Computed properties of Rh4Bi4SeS3 (R3)

This crystal was derived from RhBiSe (P213) by replacing 75% of the Se by S in an ordered pattern.

We optimised the atoms and lattice with plane-wave HSE06 in our DFT code, keeping the symmetry. For comparison we relaxed it with r2SCAN (our DFT code) and the machine-learned potential PET-OMat-S+D3(BJ).

Computing times, on virtual CPUs of a shared AMD EPYC server
Method | k-points | One run
HSE06 (our DFT code) | 3×3×3 | 59 s on 2 CPUs
r2SCAN (our DFT code) | 4×4×4 | 50 s on 1 CPU
TASK (GPAW) | 4×4×4 | not given
PET-OMat-S+D3(BJ) | n/a | under 1 s on 1 CPU
One run is the wall time to compute the 12-atom cell from scratch, at fixed geometry with those k-points, plus any analysis of its bands, orbitals and charges, which differs between methods. Semilocal runs correct the energies, forces and stresses of HSE06 (our DFT code) for a coarse k-mesh, and a single run's time leaves them out.

Spin-orbit coupling is left out of the properties listed below, though the crystal holds Bi. The formation energy's elemental references include the S8 molecule. The HSE06 k-mesh is coarse, which can put its gap about 0.05 eV off.

Property | HSE06 | r2SCAN | PET-OMat-S+D3(BJ)
Band gap (eV) | 0.88 | 0.52 | n/a
Formation energy (eV/atom) | −0.588 | −0.494 | −0.469
Volume per atom (Å³) | 19.67 | 20.09 | 19.70
Bulk modulus (GPa) | n/a | n/a | 120
Harmonic-mean electron mass (m_e) | n/a | 0.468 | n/a
Harmonic-mean hole mass (m_e) | n/a | 0.37 | n/a

In HSE06 the gap is indirect.

At 0 K, HSE06 finds no imaginary vibration at the zone centre. Its HSE06 energy of mixing from RhBiSe and RhBiS in the P213 structure is +7 meV/atom.

data_Rh4Bi4SeS3
_symmetry_space_group_name_H-M 'R3'
_symmetry_Int_Tables_number 146
_cell_length_a 8.767
_cell_length_b 8.767
_cell_length_c 10.64
_cell_angle_alpha 90
_cell_angle_beta 90
_cell_angle_gamma 120
loop_
_atom_site_label
_atom_site_fract_x
_atom_site_fract_y
_atom_site_fract_z
S1 0.2546 0.2452 0.127
Se1 0 0 0.621
Rh1 0.1915 0.3418 0.3273
Rh2 0 0 0.0196
Bi1 0.4167 0.0816 0.2095
Bi2 0 0 0.3681